Crystal record: TiTa2Nb2C4 (Cm)

TiTa2Nb2C4 was built from TiNb4C4 (I4/m) by replacing 50% of the Nb by Ta in an ordered pattern.

How was it computed?
Structure relaxed by r2SCAN in our DFT code. Also run on that structure: the hybrid HSE06 (our DFT code) and the hybrid HISS+SOC (our DFT code). Relaxed separately: PBEsol (our DFT code).

Computing times, on virtual CPUs of a shared AMD EPYC server
Method | k-points | One run
r2SCAN (our DFT code) | 8×8×8 | 2.4 min on 1 CPU
r2SCAN (GPAW) | 8×8×8 | not given
PBEsol (our DFT code) | 8×8×8 | 79 s on 1 CPU
OFR2 (VASP) | 8×8×8 | not given
LAK (VASP) | 8×8×8 | not given
HSE06 (our DFT code) | 8×8×8 | 76 s on 8 CPUs
HISS+SOC (our DFT code) | 8×8×8 | 5.7 min on 16 CPUs
One run is the wall time to compute the 9-atom cell from scratch, at fixed geometry with those k-points, plus any analysis of its bands, orbitals and charges, which differs between methods.

The formation energy's elemental references include diamond-cubic C. HSE06 tends to make a metal's bands too wide and its moments too large, so a GGA is often nearer to measurement. HISS+SOC tends to make a metal's bands too wide and its moments too large, so a GGA is often nearer to measurement. HISS is a doubly range-separated hybrid on PBE, with exact exchange only at middle range. The density of states is a broadened average over interpolated bands, and can be 20% or more from the value at the Fermi level itself.

Where are the atoms?
The crystal is monoclinic, Cm (No. 8), with a = 9.904 Å, b = 4.468 Å, c = 7.003 Å, β = 135.0°. Its sites are C 2a (0.702, 0, 0.605), 2a (0.294, 0, 0.391), 2a (0.099, 0, 0.803), 2a (0.905, 0, 0.201); Ti 2a (0.999, 0, 0.999); Ta 2a (0.386, 0, 0.200), 2a (0.188, 0, 0.574); Nb 2a (0.613, 0, 0.800), 2a (0.814, 0, 0.428).

What is known of its stability?
At 0 K, the machine-learned potential PET-OMat-S finds no imaginary vibration in a supercell of 72 atoms.

What does the calculation predict?
Property | r2SCAN | HSE06 | PBEsol | HISS+SOC
Formation energy (eV/atom) | −0.804 | n/a | −0.743 | n/a
Volume per atom (Å³) | 12.18 | n/a | 11.93 | n/a
Density of states within 0.4 eV of E_F (states/eV per atom) | 0.39 | 0.31 | 0.42 | 0.26

It has no band gap in r2SCAN, and the states at the Fermi level are mainly Ti d, Nb d and Ta d. It has none in HSE06 or HISS+SOC either.